Relaxed structures: AuCuSn2

The amount of Ag in AuCuSn2 was varied, by putting it in place of one Cu atom (site 1 of 3) in cells of 36 and 24 atoms. In each cell the atoms and the lattice relaxed.

AuCuSn2 (P312), relaxed in PBEsol:
{"group": "P312", "cell": {"a": 7.316, "c": 5.292}, "sites": [["Au", "1b", 0, 0, 0.5], ["Au", "1c", "1/3", "2/3", 0], ["Au", "1d", "1/3", "2/3", 0.5], ["Cu", "1a", 0, 0, 0], ["Cu", "1e", "2/3", "1/3", 0], ["Cu", "1f", "2/3", "1/3", 0.5], ["Sn", "6l", 0.3436, 0.0201, 0.2428]]}

AuCuSn2 (P312), relaxed in r2SCAN+D3(BJ):
{"group": "P312", "cell": {"a": 7.308, "c": 5.299}, "sites": [["Au", "1b", 0, 0, 0.5], ["Au", "1c", "1/3", "2/3", 0], ["Au", "1d", "1/3", "2/3", 0.5], ["Cu", "1a", 0, 0, 0], ["Cu", "1e", "2/3", "1/3", 0], ["Cu", "1f", "2/3", "1/3", 0.5], ["Sn", "6l", 0.3438, 0.0209, 0.2423]]}

Ag substituting for Cu (site 1 of 3) in AuCuSn2 (P312), 11.1% Ag, relaxed in r2SCAN:
{"group": "R32", "cell": {"a": 12.766, "c": 16.108}, "sites": [["Ag", "3a", 0, 0, 0], ["Au", "3b", 0, 0, 0.5], ["Au", "6c", 0, 0, 0.1715], ["Au", "9d", 0, 0.3307, 0], ["Au", "9e", 0, 0.3286, 0.5], ["Cu", "6c", 0, 0, 0.3356], ["Cu", "9d", 0, 0.6695, 0], ["Cu", "9e", 0, 0.6712, 0.5], ["Sn", "18f", 0.1008, 0.8785, 0.5866], ["Sn", "18f", 0.1009, 0.8775, 0.2542], ["Sn", "18f", 0.1039, 0.8751, 0.9121]]}

Ag substituting for Cu (site 1 of 3) in AuCuSn2 (P312), 11.1% Ag, relaxed in PBEsol:
{"group": "R32", "cell": {"a": 12.692, "c": 15.999}, "sites": [["Ag", "3b", 0, 0, 0.5], ["Au", "3a", 0, 0, 0], ["Au", "6c", 0, 0, 0.3283], ["Au", "9d", 0, 0.3288, 0], ["Au", "9e", 0, 0.3302, 0.5], ["Cu", "6c", 0, 0, 0.1646], ["Cu", "9d", 0, 0.6708, 0], ["Cu", "9e", 0, 0.6688, 0.5], ["Sn", "18f", 0.1009, 0.8787, 0.0867], ["Sn", "18f", 0.102, 0.8781, 0.7539], ["Sn", "18f", 0.1035, 0.8756, 0.4128]]}

Ag substituting for Cu (site 1 of 3) in AuCuSn2 (P312), 11.1% Ag, relaxed in r2SCAN+D3(BJ):
{"group": "R32", "cell": {"a": 12.677, "c": 16.02}, "sites": [["Ag", "3a", 0, 0, 0], ["Au", "3b", 0, 0, 0.5], ["Au", "6c", 0, 0, 0.1715], ["Au", "9d", 0, 0.3302, 0], ["Au", "9e", 0, 0.3284, 0.5], ["Cu", "6c", 0, 0, 0.3355], ["Cu", "9d", 0, 0.6694, 0], ["Cu", "9e", 0, 0.6712, 0.5], ["Sn", "18f", 0.1007, 0.8785, 0.5868], ["Sn", "18f", 0.1014, 0.8778, 0.2542], ["Sn", "18f", 0.1037, 0.8752, 0.9122]]}

Ag substituting for Cu (site 1 of 3) in AuCuSn2 (P312), 16.7% Ag, relaxed in r2SCAN:
{"group": "P312", "cell": {"a": 7.389, "c": 10.747}, "sites": [["Ag", "1a", 0, 0, 0], ["Au", "1c", "1/3", "2/3", 0], ["Au", "1d", "1/3", "2/3", 0.5], ["Au", "2g", 0, 0, 0.2562], ["Au", "2h", "1/3", "2/3", 0.2505], ["Cu", "1b", 0, 0, 0.5], ["Cu", "1e", "2/3", "1/3", 0], ["Cu", "1f", "2/3", "1/3", 0.5], ["Cu", "2i", "2/3", "1/3", 0.2551], ["Sn", "6l", 0.3448, 0.0198, 0.6209], ["Sn", "6l", 0.3541, 0.0216, 0.1295]]}

Ag substituting for Cu (site 1 of 3) in AuCuSn2 (P312), 16.7% Ag, relaxed in PBEsol:
{"group": "P312", "cell": {"a": 7.343, "c": 10.676}, "sites": [["Ag", "1a", 0, 0, 0], ["Au", "1c", "1/3", "2/3", 0], ["Au", "1d", "1/3", "2/3", 0.5], ["Au", "2g", 0, 0, 0.2561], ["Au", "2h", "1/3", "2/3", 0.2505], ["Cu", "1b", 0, 0, 0.5], ["Cu", "1e", "2/3", "1/3", 0], ["Cu", "1f", "2/3", "1/3", 0.5], ["Cu", "2i", "2/3", "1/3", 0.2546], ["Sn", "6l", 0.3443, 0.0191, 0.6207], ["Sn", "6l", 0.3529, 0.0208, 0.1285]]}

Ag substituting for Cu (site 1 of 3) in AuCuSn2 (P312), 16.7% Ag, relaxed in r2SCAN+D3(BJ):
{"group": "P312", "cell": {"a": 7.337, "c": 10.694}, "sites": [["Ag", "1a", 0, 0, 0], ["Au", "1c", "1/3", "2/3", 0], ["Au", "1d", "1/3", "2/3", 0.5], ["Au", "2g", 0, 0, 0.2561], ["Au", "2h", "1/3", "2/3", 0.2505], ["Cu", "1b", 0, 0, 0.5], ["Cu", "1e", "2/3", "1/3", 0], ["Cu", "1f", "2/3", "1/3", 0.5], ["Cu", "2i", "2/3", "1/3", 0.2551], ["Sn", "6l", 0.3446, 0.0195, 0.6206], ["Sn", "6l", 0.3539, 0.0216, 0.1291]]}
